Relaxed structures: RuRhNiAg

In RuRhNiAg, every Ru atom was replaced by Co, Mo, W or Ir. Each began in the structure of RuRhNiAg, and the atoms and the lattice relaxed within its symmetry.

CoRhNiAg (Cmm2), held on the lattice of RuRhNiAg, spin-polarized, relaxed in PBEsol:
{"group": "Cmm2", "cell": {"a": 2.745, "b": 4.461, "c": 8.96}, "sites": [["Ag", "2a", 0, 0, 0.4918], ["Co", "2b", 0, 0.5, 0.2271], ["Ni", "2a", 0, 0, 0.0098], ["Rh", "2b", 0, 0.5, 0.7713]]}
